Relaxed structures: HfTi2Nb2N5

In HfTi2Nb2N5, every Ti atom was replaced by V or Zr. Each began in the structure of HfTi2Nb2N5, and the atoms and the lattice relaxed within its symmetry.

HfV2Nb2N5 (R3m), unstable to distortion according to a learned potential, relaxed in PBEsol (VASP):
{"group": "R3m", "cell": {"a": 3.04, "c": 36.975}, "sites": [["Hf", "3a", 0, 0, 0.6959], ["N", "3a", 0, 0, 0.206], ["N", "3a", 0, 0, 0.3979], ["N", "3a", 0, 0, 0.5992], ["N", "3a", 0, 0, 0.8033], ["N", "3a", 0, 0, 0.994], ["Nb", "3a", 0, 0, 0.1006], ["Nb", "3a", 0, 0, 0.5048], ["V", "3a", 0, 0, 0.2967], ["V", "3a", 0, 0, 0.9016]]}

HfZr2Nb2N5 (R3m), unstable to distortion according to a learned potential, relaxed in r2SCAN (VASP):
{"group": "R3m", "cell": {"a": 3.179, "c": 39.09}, "sites": [["Hf", "3a", 0, 0, 0.7022], ["N", "3a", 0, 0, 0.0031], ["N", "3a", 0, 0, 0.1972], ["N", "3a", 0, 0, 0.4008], ["N", "3a", 0, 0, 0.5989], ["N", "3a", 0, 0, 0.7998], ["Nb", "3a", 0, 0, 0.1006], ["Nb", "3a", 0, 0, 0.4991], ["Zr", "3a", 0, 0, 0.3002], ["Zr", "3a", 0, 0, 0.8982]]}

HfZr2Nb2N5 (R3m), unstable to distortion according to a learned potential, relaxed in PBEsol (VASP):
{"group": "R3m", "cell": {"a": 3.157, "c": 38.787}, "sites": [["Hf", "3a", 0, 0, 0.7021], ["N", "3a", 0, 0, 0.0028], ["N", "3a", 0, 0, 0.1969], ["N", "3a", 0, 0, 0.4014], ["N", "3a", 0, 0, 0.5989], ["N", "3a", 0, 0, 0.7998], ["Nb", "3a", 0, 0, 0.1007], ["Nb", "3a", 0, 0, 0.4989], ["Zr", "3a", 0, 0, 0.3003], ["Zr", "3a", 0, 0, 0.8982]]}

HfZr2Nb2N5 (R3m), held on the lattice of HfTi2Nb2N5, relaxed in r2SCAN (VASP):
{"group": "R3m", "cell": {"a": 3.08, "c": 38.067}, "sites": [["Hf", "3a", 0, 0, 0.7019], ["N", "3a", 0, 0, 0.0027], ["N", "3a", 0, 0, 0.1973], ["N", "3a", 0, 0, 0.401], ["N", "3a", 0, 0, 0.599], ["N", "3a", 0, 0, 0.7998], ["Nb", "3a", 0, 0, 0.1005], ["Nb", "3a", 0, 0, 0.499], ["Zr", "3a", 0, 0, 0.3003], ["Zr", "3a", 0, 0, 0.8983]]}

HfZr2Nb2N5 (R3m), held on the lattice of HfTi2Nb2N5, relaxed in PBEsol (VASP):
{"group": "R3m", "cell": {"a": 3.06, "c": 37.748}, "sites": [["Hf", "3a", 0, 0, 0.7019], ["N", "3a", 0, 0, 0.0025], ["N", "3a", 0, 0, 0.1971], ["N", "3a", 0, 0, 0.4015], ["N", "3a", 0, 0, 0.5991], ["N", "3a", 0, 0, 0.7998], ["Nb", "3a", 0, 0, 0.1007], ["Nb", "3a", 0, 0, 0.4989], ["Zr", "3a", 0, 0, 0.3003], ["Zr", "3a", 0, 0, 0.8983]]}
